Relaxed structures: Cu2ZnGeTe4

Biaxial strain was applied to Cu2ZnGeTe4 in the (001) plane. Positive strain is tensile. Indices refer to the conventional cell of the ordered crystal (I-42m). The atoms and the rest of the lattice relaxed, so that the only stress is the imposed one.

Cu2ZnGeTe4 (I-42m), relaxed in LDA (GPAW):
{"group": "I-42m", "cell": {"a": 5.914, "c": 11.717}, "sites": [["Cu", "4d", 0, 0.5, 0.25], ["Ge", "2b", 0, 0, 0.5], ["Te", "8i", 0.249, 0.249, 0.1338], ["Zn", "2a", 0, 0, 0]]}

Cu2ZnGeTe4 (I-42m), relaxed in PBE+D3(BJ) (CP2K):
{"group": "I-42m", "cell": {"a": 6.049, "c": 12.019}, "sites": [["Cu", "4d", 0, 0.5, 0.25], ["Ge", "2b", 0, 0, 0.5], ["Te", "8i", 0.25, 0.25, 0.6327], ["Zn", "2a", 0, 0, 0]]}

Cu2ZnGeTe4 (I-42m), +0.8% biaxial strain in the (001) plane, relaxed in LDA (GPAW):
{"group": "I-42m", "cell": {"a": 5.961, "c": 11.603}, "sites": [["Cu", "4d", 0, 0.5, 0.25], ["Ge", "2b", 0, 0, 0.5], ["Te", "8i", 0.2492, 0.2492, 0.1342], ["Zn", "2a", 0, 0, 0]]}

Cu2ZnGeTe4 (I-42m), +0.8% biaxial strain in the (001) plane, relaxed in PBE+D3(BJ) (CP2K):
{"group": "I-42m", "cell": {"a": 6.097, "c": 11.9}, "sites": [["Cu", "4d", 0, 0.5, 0.25], ["Ge", "2b", 0, 0, 0.5], ["Te", "8i", 0.2498, 0.2498, 0.6331], ["Zn", "2a", 0, 0, 0]]}

Cu2ZnGeTe4 (I-42m), +1.6% biaxial strain in the (001) plane, relaxed in LDA (GPAW):
{"group": "I-42m", "cell": {"a": 6.008, "c": 11.487}, "sites": [["Cu", "4d", 0, 0.5, 0.25], ["Ge", "2b", 0, 0, 0.5], ["Te", "8i", 0.2494, 0.2494, 0.1345], ["Zn", "2a", 0, 0, 0]]}

Cu2ZnGeTe4 (I-42m), +1.6% biaxial strain in the (001) plane, relaxed in PBE+D3(BJ) (CP2K):
{"group": "I-42m", "cell": {"a": 6.146, "c": 11.778}, "sites": [["Cu", "4d", 0, 0.5, 0.25], ["Ge", "2b", 0, 0, 0.5], ["Te", "8i", 0.2496, 0.2496, 0.6334], ["Zn", "2a", 0, 0, 0]]}

Cu2ZnGeTe4 (I-42m), +2.4% biaxial strain in the (001) plane, relaxed in LDA (GPAW):
{"group": "I-42m", "cell": {"a": 6.056, "c": 11.37}, "sites": [["Cu", "4d", 0, 0.5, 0.25], ["Ge", "2b", 0, 0, 0.5], ["Te", "8i", 0.2496, 0.2496, 0.1348], ["Zn", "2a", 0, 0, 0]]}

Cu2ZnGeTe4 (I-42m), +2.4% biaxial strain in the (001) plane, relaxed in PBE+D3(BJ) (CP2K):
{"group": "I-42m", "cell": {"a": 6.194, "c": 11.656}, "sites": [["Cu", "4d", 0, 0.5, 0.25], ["Ge", "2b", 0, 0, 0.5], ["Te", "8i", 0.2495, 0.2495, 0.6338], ["Zn", "2a", 0, 0, 0]]}

Cu2ZnGeTe4 (I-42m), +2.4% biaxial strain in the (001) plane, other dimensions held, relaxed in LDA (GPAW):
{"group": "I-42m", "cell": {"a": 6.056, "c": 11.717}, "sites": [["Cu", "4d", 0, 0.5, 0.25], ["Ge", "2b", 0, 0, 0.5], ["Te", "8i", 0.2497, 0.2497, 0.1344], ["Zn", "2a", 0, 0, 0]]}

Cu2ZnGeTe4 (I-42m), +2.4% biaxial strain in the (001) plane, other dimensions held, relaxed in PBE+D3(BJ) (CP2K):
{"group": "I-42m", "cell": {"a": 6.194, "c": 12.018}, "sites": [["Cu", "4d", 0, 0.5, 0.25], ["Ge", "2b", 0, 0, 0.5], ["Te", "8i", 0.2497, 0.2497, 0.6333], ["Zn", "2a", 0, 0, 0]]}
